Ag12Sn2BiAs (I4/mmm)

Ag12Sn2BiAs was modelled from Ag6SnSb (P4/mmm) by replacing 50% of the Sb by Bi in an ordered pattern, then replacing Sb by As.

Method
The geometry is from r2SCAN (VASP, 450 eV cutoff) under symmetry constraints. Values from PBEsol (VASP) and the machine-learned potential MACE-MPA-0 follow a separate relaxation.

Computing times, on virtual CPUs of a shared Intel Xeon server
Method | k-points | One run
r2SCAN (VASP) | 5×5×5 | 3.3 min on 4 CPUs
PBEsol (VASP) | 5×5×5 | 2.6 min on 2 CPUs
MACE-MPA-0 | n/a | under 1 s on 1 CPU
One run is the wall time to compute the 16-atom cell from scratch, at fixed geometry with those k-points, plus any analysis of its bands, orbitals and charges, which differs between methods.

The density of states is a broadened average over interpolated bands, and can be 20% or more from the value at the Fermi level itself. The k-mesh alone can make changes of about 3% in the density of states, so its trend here is hardly resolved.

Structure
The crystal is tetragonal (I4/mmm). Its primitive cell in POSCAR format:
Ag12Sn2BiAs
1.0
-4.2779 4.2779 0
-4.2779 -4.2779 0
4.2779 0 8.2827
Ag Sn Bi As
12 2 1 1
Direct
0 0 0
0.5 0.5 0
0.25 0.25 0.5
0.75 0.75 0.5
0.3812 0.8812 0.2477
0.8665 0.3665 0.2477
0.6335 0.1335 0.7523
0.1188 0.6188 0.7523
0.8665 0.8812 0.2477
0.3812 0.3665 0.2477
0.1188 0.1335 0.7523
0.6335 0.6188 0.7523
0.0054 0.5054 0.0107
0.4946 0.9946 0.9893
0.25 0.75 0.5
0.75 0.25 0.5

Properties
Method | Formation energy (eV/atom) | Volume per atom (Å³) | Bulk modulus (GPa) | Density of states within 0.4 eV of E_F (states/eV per atom)
r2SCAN | 0.069 | 18.95 | n/a | 0.28
PBEsol | 0.019 | 18.24 | n/a | 0.28
MACE-MPA-0 | 0.027 | 19.67 | 69 | n/a

It has no band gap in r2SCAN.

Stability
At 0 K, MACE-MPA-0 finds no imaginary vibration in a supercell of 64 atoms. In r2SCAN it is unstable against its elements.